Relaxed structures: CSi5

In CSi5, one Si atom in 30 (site 5 of 5) was replaced by P, As or Sb. All runs used one cell of 36 atoms, in which the atoms and the lattice relaxed.

P substituting for Si (site 5 of 5) in CSi5 (P-6m2), 1 in 30, relaxed in r2SCAN (VASP):
{"group": "P31m", "cell": {"a": 6.203, "c": 17.966}, "sites": [["C", "3c", 0, 0.6694, 0.7224], ["C", "3c", 0, 0.6715, 0.2778], ["P", "1a", 0, 0, 0.4336], ["Si", "1a", 0, 0, 0.1157], ["Si", "1a", 0, 0, 0.2463], ["Si", "1a", 0, 0, 0.5628], ["Si", "1a", 0, 0, 0.7536], ["Si", "1a", 0, 0, 0.8846], ["Si", "2b", "1/3", "2/3", 0.1165], ["Si", "2b", "1/3", "2/3", 0.2475], ["Si", "2b", "1/3", "2/3", 0.4361], ["Si", "2b", "1/3", "2/3", 0.565], ["Si", "2b", "1/3", "2/3", 0.7532], ["Si", "2b", "1/3", "2/3", 0.8842], ["Si", "3c", 0, 0.666, 0.0655], ["Si", "3c", 0, 0.6663, 0.935], ["Si", "3c", 0, 0.6666, 0.6156], ["Si", "3c", 0, 0.6682, 0.3832]]}

P substituting for Si (site 5 of 5) in CSi5 (P-6m2), 1 in 30, relaxed in PBEsol (GPAW):
{"group": "P31m", "cell": {"a": 6.179, "c": 18.007}, "sites": [["C", "3c", 0, 0.6693, 0.7229], ["C", "3c", 0, 0.6709, 0.2773], ["P", "1a", 0, 0, 0.4334], ["Si", "1a", 0, 0, 0.1168], ["Si", "1a", 0, 0, 0.2472], ["Si", "1a", 0, 0, 0.5623], ["Si", "1a", 0, 0, 0.7526], ["Si", "1a", 0, 0, 0.8834], ["Si", "2b", "1/3", "2/3", 0.1179], ["Si", "2b", "1/3", "2/3", 0.2487], ["Si", "2b", "1/3", "2/3", 0.4363], ["Si", "2b", "1/3", "2/3", 0.5649], ["Si", "2b", "1/3", "2/3", 0.7521], ["Si", "2b", "1/3", "2/3", 0.8828], ["Si", "3c", 0, 0.6657, 0.0653], ["Si", "3c", 0, 0.6662, 0.9353], ["Si", "3c", 0, 0.6671, 0.6163], ["Si", "3c", 0, 0.6679, 0.3826]]}

As substituting for Si (site 5 of 5) in CSi5 (P-6m2), 1 in 30, relaxed in r2SCAN (VASP):
{"group": "P31m", "cell": {"a": 6.221, "c": 18.021}, "sites": [["As", "1a", 0, 0, 0.4353], ["C", "3c", 0, 0.6654, 0.7234], ["C", "3c", 0, 0.6676, 0.2765], ["Si", "1a", 0, 0, 0.1153], ["Si", "1a", 0, 0, 0.2458], ["Si", "1a", 0, 0, 0.5684], ["Si", "1a", 0, 0, 0.7538], ["Si", "1a", 0, 0, 0.8845], ["Si", "2b", "1/3", "2/3", 0.1153], ["Si", "2b", "1/3", "2/3", 0.2457], ["Si", "2b", "1/3", "2/3", 0.4359], ["Si", "2b", "1/3", "2/3", 0.565], ["Si", "2b", "1/3", "2/3", 0.7542], ["Si", "2b", "1/3", "2/3", 0.8848], ["Si", "3c", 0, 0.6582, 0.3815], ["Si", "3c", 0, 0.6638, 0.6169], ["Si", "3c", 0, 0.6667, 0.0651], ["Si", "3c", 0, 0.6669, 0.9349]]}

As substituting for Si (site 5 of 5) in CSi5 (P-6m2), 1 in 30, relaxed in PBEsol (GPAW):
{"group": "P31m", "cell": {"a": 6.197, "c": 18.063}, "sites": [["As", "1a", 0, 0, 0.4355], ["C", "3c", 0, 0.6648, 0.724], ["C", "3c", 0, 0.6679, 0.2759], ["Si", "1a", 0, 0, 0.1164], ["Si", "1a", 0, 0, 0.2466], ["Si", "1a", 0, 0, 0.5686], ["Si", "1a", 0, 0, 0.7525], ["Si", "1a", 0, 0, 0.8831], ["Si", "2b", "1/3", "2/3", 0.1165], ["Si", "2b", "1/3", "2/3", 0.2468], ["Si", "2b", "1/3", "2/3", 0.436], ["Si", "2b", "1/3", "2/3", 0.5648], ["Si", "2b", "1/3", "2/3", 0.7533], ["Si", "2b", "1/3", "2/3", 0.8836], ["Si", "3c", 0, 0.658, 0.3808], ["Si", "3c", 0, 0.6634, 0.6178], ["Si", "3c", 0, 0.6667, 0.0648], ["Si", "3c", 0, 0.667, 0.9351]]}

Sb substituting for Si (site 5 of 5) in CSi5 (P-6m2), 1 in 30, relaxed in r2SCAN (VASP):
{"group": "P31m", "cell": {"a": 6.255, "c": 18.126}, "sites": [["C", "3c", 0, 0.6533, 0.7252], ["C", "3c", 0, 0.6594, 0.2739], ["Sb", "1a", 0, 0, 0.4394], ["Si", "1a", 0, 0, 0.1147], ["Si", "1a", 0, 0, 0.2449], ["Si", "1a", 0, 0, 0.5797], ["Si", "1a", 0, 0, 0.7541], ["Si", "1a", 0, 0, 0.8845], ["Si", "2b", "1/3", "2/3", 0.113], ["Si", "2b", "1/3", "2/3", 0.2426], ["Si", "2b", "1/3", "2/3", 0.4352], ["Si", "2b", "1/3", "2/3", 0.5649], ["Si", "2b", "1/3", "2/3", 0.7561], ["Si", "2b", "1/3", "2/3", 0.8858], ["Si", "3c", 0, 0.6414, 0.3784], ["Si", "3c", 0, 0.6577, 0.6194], ["Si", "3c", 0, 0.6677, 0.9347], ["Si", "3c", 0, 0.668, 0.0643]]}

Sb substituting for Si (site 5 of 5) in CSi5 (P-6m2), 1 in 30, relaxed in PBEsol (GPAW):
{"group": "P31m", "cell": {"a": 6.226, "c": 18.157}, "sites": [["C", "3c", 0, 0.6538, 0.7258], ["C", "3c", 0, 0.662, 0.2733], ["Sb", "1a", 0, 0, 0.4401], ["Si", "1a", 0, 0, 0.1161], ["Si", "1a", 0, 0, 0.246], ["Si", "1a", 0, 0, 0.5798], ["Si", "1a", 0, 0, 0.7523], ["Si", "1a", 0, 0, 0.8826], ["Si", "2b", "1/3", "2/3", 0.1142], ["Si", "2b", "1/3", "2/3", 0.2437], ["Si", "2b", "1/3", "2/3", 0.4353], ["Si", "2b", "1/3", "2/3", 0.5645], ["Si", "2b", "1/3", "2/3", 0.7553], ["Si", "2b", "1/3", "2/3", 0.8848], ["Si", "3c", 0, 0.6425, 0.3776], ["Si", "3c", 0, 0.6567, 0.6202], ["Si", "3c", 0, 0.6684, 0.064], ["Si", "3c", 0, 0.6684, 0.9349]]}
